Tetragonal Co3Sn2Sb from first principles

This crystal was built from Cu3In2Sb (Cmmm; itself made from In by substitution) by replacing In by Sn, then replacing Cu by Co.

VASP relaxed the cell in r2SCAN, with PBE PAW potentials (Co, Sn_d, Sb), a 500 eV cutoff, Gaussian smearing of 0.1 eV. That geometry also served for the hybrid HSE06 (VASP). A copy was also relaxed with PBEsol (VASP).

Computing times, on virtual CPUs of a shared AMD EPYC server
Method | k-points | One run
r2SCAN (VASP) | 12×12×3 | not given
PBEsol (VASP) | 12×12×3 | not given
rSCAN (VASP) | 12×12×3 | not given
HSE06 (VASP) | 12×12×4 | not given
PBEsol+DMFT (w2dynamics) | 14×14×6 | 11 min on 8 CPUs
One run is the wall time to compute the 6-atom cell from scratch, at fixed geometry with those k-points, plus any analysis of its bands, orbitals and charges, which differs between methods. HSE06 (VASP) takes its exact exchange from every second k-point along each axis. DMFT's k-points and times are for primitive cells, which can have fewer atoms, and one run covers its bands and all the iterations of its loop.

In a related crystal, the refractive index at 589 nm still moved on a denser k-mesh. r2SCAN tends to overstate a metal's moments. Optical values are for the mean permittivity over polarisations, from direct transitions, broadened by 0.1 eV or more, and lack excitons, local fields and phonons. They have a k-mesh of their own (22×22×6), which can leave them a few per cent off. Free electrons have Gaussian fillings of 0.2 eV here, and an assumed damping of 0.1 eV. In tests on known metals, the reflectance of orange or red light was typically 5 points off, but up to 30 in coloured ones such as copper and gold. HSE06 tends to make a metal's bands too wide and its moments too large, so a GGA is often nearer to measurement. Bulk Co3Sn2Sb was computed with parallel spins. At its relaxed geometry under PBEsol, the lower of two antiparallel starts ends within 15 meV per magnetic atom, so the true order is left open. That test may not hold for r2SCAN, which finds much larger moments. A review of the runs doubts the formation energy from HSE06 (VASP), as the reference from which the result counts may be unsound.

Formation energy (eV/atom): r2SCAN gives 0.326, PBEsol gives 0.141
Spin moment per atom (μB): r2SCAN gives 0.58, HSE06 gives 0.65, PBEsol gives 0.18
Volume per atom (Å³): r2SCAN gives 15.95, PBEsol gives 15.11
Reflectance at 589 nm (%): r2SCAN gives 59.1, PBEsol gives 46.9
Refractive index at 589 nm: r2SCAN gives 3.18, PBEsol gives 2.71

It has no band gap in r2SCAN, and the states at the Fermi level are mainly Co d. It has none in HSE06 either. Dynamical mean-field theory (PBEsol+DMFT in w2dynamics; U = 7.3 eV and J = 0.88 eV on Co d; a static U of 2 eV on Sb p) describes the paramagnet at 600 K. Such results depend on U and J, and some true Mott insulators stay metals. The paramagnet is a Fermi liquid. It has a mass enhancement of 1.7 and no large unscreened d moment.

At 0 K, the machine-learned potential PET-OMat-S finds no imaginary vibration in a supercell of 24 atoms. In r2SCAN it is unstable against its elements.

{"space_group": "P4/mmm (No. 123)", "abc_angstrom": [3.175, 3.175, 9.492], "angles": [90, 90, 90], "sites": [["Co", "2h", 0.5, 0.5, 0.3317], ["Co", "1c", 0.5, 0.5, 0], ["Sn", "2g", 0, 0, 0.164], ["Sb", "1b", 0, 0, 0.5]]}